Relaxed structures: In2GaAlSb4

Biaxial strain was applied to In2GaAlSb4 in the (0001) plane. Positive strain is tensile. The atoms and the rest of the lattice relaxed, so that the only stress is the imposed one.

In2GaAlSb4 (R3m), +1% biaxial strain in the (0001) plane, relaxed in PBEsol (VASP):
{"group": "R3m", "cell": {"a": 4.525, "c": 43.59}, "sites": [["Al", "3a", 0, 0, 0.7496], ["Ga", "3a", 0, 0, 0.2496], ["In", "3a", 0, 0, 0.5003], ["In", "3a", 0, 0, 0.9998], ["Sb", "3a", 0, 0, 0.0647], ["Sb", "3a", 0, 0, 0.3104], ["Sb", "3a", 0, 0, 0.5649], ["Sb", "3a", 0, 0, 0.8107]]}

In2GaAlSb4 (R3m), +2% biaxial strain in the (0001) plane, relaxed in PBEsol (VASP):
{"group": "R3m", "cell": {"a": 4.57, "c": 43.324}, "sites": [["Al", "3a", 0, 0, 0.7494], ["Ga", "3a", 0, 0, 0.2493], ["In", "3a", 0, 0, 0.5001], ["In", "3a", 0, 0, 0.9995], ["Sb", "3a", 0, 0, 0.0648], ["Sb", "3a", 0, 0, 0.3106], ["Sb", "3a", 0, 0, 0.5652], ["Sb", "3a", 0, 0, 0.811]]}

In2GaAlSb4 (R3m), +3% biaxial strain in the (0001) plane, relaxed in PBEsol (VASP):
{"group": "R3m", "cell": {"a": 4.615, "c": 43.087}, "sites": [["Al", "3a", 0, 0, 0.7493], ["Ga", "3a", 0, 0, 0.2491], ["In", "3a", 0, 0, 0.4998], ["In", "3a", 0, 0, 0.9993], ["Sb", "3a", 0, 0, 0.065], ["Sb", "3a", 0, 0, 0.3108], ["Sb", "3a", 0, 0, 0.5654], ["Sb", "3a", 0, 0, 0.8112]]}

In2GaAlSb4 (R3m), +3% biaxial strain in the (0001) plane, other dimensions held, relaxed in PBEsol (VASP):
{"group": "R3m", "cell": {"a": 4.615, "c": 43.846}, "sites": [["Al", "3a", 0, 0, 0.7496], ["Ga", "3a", 0, 0, 0.2494], ["In", "3a", 0, 0, 0.5001], ["In", "3a", 0, 0, 0.9995], ["Sb", "3a", 0, 0, 0.0647], ["Sb", "3a", 0, 0, 0.3106], ["Sb", "3a", 0, 0, 0.5651], ["Sb", "3a", 0, 0, 0.811]]}
